Computed properties of VSn2S3Se3 (Cm)

The starting structure is that of SnS2 (P-3m1), with 1/3 of the Sn replaced by V and 1/2 of the S replaced by Se in one ordered arrangement.

How was it computed?
PBE+D3(BJ): plane-wave DFT (VASP), gave the structure

Computing times, on virtual CPUs of a shared server
Method | k-points | One run
PBE+D3(BJ) (VASP) | 8×5×8 | 2.6 min on 12 CPUs
One run is the wall time to compute the 9-atom cell from scratch, at fixed geometry with those k-points, plus any analysis of its bands, orbitals and charges, which differs between methods.

The density of states is a broadened average over interpolated bands, and can be 20% or more from the value at the Fermi level itself. The formation energy's elemental references include the S8 molecule. The spins were started parallel, and another order may lie lower.

Where are the atoms?
The crystal is monoclinic (Cm). Its primitive cell in JSON:
{"lattice_angstrom": [[0.0, 3.6009, 0.0], [-0.0972, 0.0, 5.7549], [9.7367, -1.8004, -0.1617]], "species": ["S", "S", "S", "V", "Se", "Se", "Se", "Sn", "Sn"], "fractional": [[0.8836, 0.7558, 0.7672], [0.2297, 0.7578, 0.4593], [0.1127, 0.2717, 0.2254], [0.3319, 0.947, 0.6638], [0.5546, 0.7283, 0.1093], [0.4304, 0.2634, 0.8607], [0.7894, 0.2397, 0.5788], [0.9998, 0.0161, 0.9996], [0.668, 0.0204, 0.336]]}

What does the calculation predict?
Property | PBE+D3(BJ)
Formation energy (eV/atom) | −0.498
Spin moment per atom (μB) | 0.07
Volume per atom (Å³) | 22.41
Density of states at E_F (states/eV per atom) | 0.36

It has no band gap in PBE+D3(BJ).